Relaxed structures: TiSnS2Te2

In TiSnS2Te2, one S atom in 8 (next to 3 Sn) was replaced by P, Cl or As. All runs used one cell of 24 atoms, in which the atoms and the lattice relaxed.

TiSnS2Te2 (P3m1), relaxed in r2SCAN+D3(BJ) (VASP):
{"group": "P3m1", "cell": {"a": 3.732, "c": 12.775}, "sites": [["S", "1a", 0, 0, 0.019], ["S", "1c", "2/3", "1/3", 0.2503], ["Sn", "1c", "2/3", "1/3", 0.9061], ["Te", "1a", 0, 0, 0.4808], ["Te", "1b", "1/3", "2/3", 0.7556], ["Ti", "1b", "1/3", "2/3", 0.3382]]}

TiSnS2Te2 (P3m1), relaxed in PBE+D3(BJ) (VASP):
{"group": "P3m1", "cell": {"a": 3.64, "c": 12.72}, "sites": [["S", "1a", 0, 0, 0.0266], ["S", "1b", "1/3", "2/3", 0.2484], ["Sn", "1b", "1/3", "2/3", 0.9095], ["Te", "1a", 0, 0, 0.4869], ["Te", "1c", "2/3", "1/3", 0.7385], ["Ti", "1c", "2/3", "1/3", 0.34]]}

P substituting for S (next to 3 Sn) in TiSnS2Te2 (P3m1), 1 in 8, relaxed in r2SCAN+D3(BJ) (VASP):
{"group": "P3m1", "cell": {"a": 7.434, "c": 12.839}, "sites": [["P", "1a", 0, 0, 0.9756], ["S", "1b", "1/3", "2/3", 0.7499], ["S", "3d", 0.0064, 0.5032, 0.9823], ["S", "3d", 0.3327, 0.1664, 0.7504], ["Sn", "1b", "1/3", "2/3", 0.0975], ["Sn", "3d", 0.3248, 0.1624, 0.089], ["Te", "1a", 0, 0, 0.5196], ["Te", "1c", "2/3", "1/3", 0.2334], ["Te", "3d", 0.1676, 0.3351, 0.2504], ["Te", "3d", 0.5006, 0.0011, 0.5198], ["Ti", "1c", "2/3", "1/3", 0.6631], ["Ti", "3d", 0.1669, 0.3338, 0.6618]]}

P substituting for S (next to 3 Sn) in TiSnS2Te2 (P3m1), 1 in 8, relaxed in PBE+D3(BJ) (VASP):
{"group": "P3m1", "cell": {"a": 7.301, "c": 12.722}, "sites": [["P", "1a", 0, 0, 0.9639], ["S", "1b", "1/3", "2/3", 0.7532], ["S", "3d", 0.0164, 0.5082, 0.9761], ["S", "3d", 0.3321, 0.166, 0.7543], ["Sn", "1b", "1/3", "2/3", 0.1078], ["Sn", "3d", 0.3275, 0.1638, 0.0796], ["Te", "1a", 0, 0, 0.5174], ["Te", "1c", "2/3", "1/3", 0.2344], ["Te", "3d", 0.1531, 0.3061, 0.2654], ["Te", "3d", 0.5011, 0.0022, 0.5157], ["Ti", "1c", "2/3", "1/3", 0.6644], ["Ti", "3d", 0.1673, 0.3347, 0.6619]]}

Cl substituting for S (next to 3 Sn) in TiSnS2Te2 (P3m1), 1 in 8, relaxed in r2SCAN+D3(BJ) (VASP):
{"group": "P3m1", "cell": {"a": 7.403, "c": 13.002}, "sites": [["Cl", "1a", 0, 0, 0.9639], ["S", "1b", "1/3", "2/3", 0.748], ["S", "3d", 0.334, 0.167, 0.7469], ["S", "3d", 0.5055, 0.011, 0.9793], ["Sn", "1b", "1/3", "2/3", 0.0729], ["Sn", "3d", 0.3393, 0.1697, 0.1019], ["Te", "1a", 0, 0, 0.5184], ["Te", "1c", "2/3", "1/3", 0.2596], ["Te", "3d", 0.001, 0.5005, 0.5188], ["Te", "3d", 0.1843, 0.3686, 0.2524], ["Ti", "1c", "2/3", "1/3", 0.6591], ["Ti", "3d", 0.1666, 0.3331, 0.66]]}

Cl substituting for S (next to 3 Sn) in TiSnS2Te2 (P3m1), 1 in 8, relaxed in PBE+D3(BJ) (VASP):
{"group": "P3m1", "cell": {"a": 7.303, "c": 12.835}, "sites": [["Cl", "1a", 0, 0, 0.9586], ["S", "1b", "1/3", "2/3", 0.7493], ["S", "3d", 0.3345, 0.1673, 0.7478], ["S", "3d", 0.5054, 0.0108, 0.9754], ["Sn", "1b", "1/3", "2/3", 0.0739], ["Sn", "3d", 0.3364, 0.1682, 0.1017], ["Te", "1a", 0, 0, 0.5125], ["Te", "1c", "2/3", "1/3", 0.2694], ["Te", "3d", 0.0017, 0.5008, 0.5131], ["Te", "3d", 0.1849, 0.3698, 0.2632], ["Ti", "1c", "2/3", "1/3", 0.657], ["Ti", "3d", 0.1666, 0.3332, 0.6586]]}

As substituting for S (next to 3 Sn) in TiSnS2Te2 (P3m1), 1 in 8, relaxed in r2SCAN+D3(BJ) (VASP):
{"group": "P3m1", "cell": {"a": 7.456, "c": 12.857}, "sites": [["As", "1a", 0, 0, 0.9684], ["S", "1b", "1/3", "2/3", 0.7491], ["S", "3d", 0.0054, 0.5027, 0.9839], ["S", "3d", 0.3328, 0.1664, 0.7493], ["Sn", "1b", "1/3", "2/3", 0.097], ["Sn", "3d", 0.3267, 0.1634, 0.0913], ["Te", "1a", 0, 0, 0.5196], ["Te", "1c", "2/3", "1/3", 0.235], ["Te", "3d", 0.1685, 0.337, 0.2508], ["Te", "3d", 0.5005, 0.0011, 0.5198], ["Ti", "1c", "2/3", "1/3", 0.6625], ["Ti", "3d", 0.1671, 0.3341, 0.6612]]}

As substituting for S (next to 3 Sn) in TiSnS2Te2 (P3m1), 1 in 8, relaxed in PBE+D3(BJ) (VASP):
{"group": "P3m1", "cell": {"a": 7.362, "c": 12.606}, "sites": [["As", "1a", 0, 0, 0.9601], ["S", "1b", "1/3", "2/3", 0.7526], ["S", "3d", 0.005, 0.5025, 0.9778], ["S", "3d", 0.3314, 0.1657, 0.7533], ["Sn", "1b", "1/3", "2/3", 0.0958], ["Sn", "3d", 0.3268, 0.1634, 0.0894], ["Te", "1a", 0, 0, 0.5147], ["Te", "1c", "2/3", "1/3", 0.2411], ["Te", "3d", 0.1685, 0.3371, 0.2603], ["Te", "3d", 0.5013, 0.0025, 0.5153], ["Ti", "1c", "2/3", "1/3", 0.6642], ["Ti", "3d", 0.1674, 0.3348, 0.6611]]}
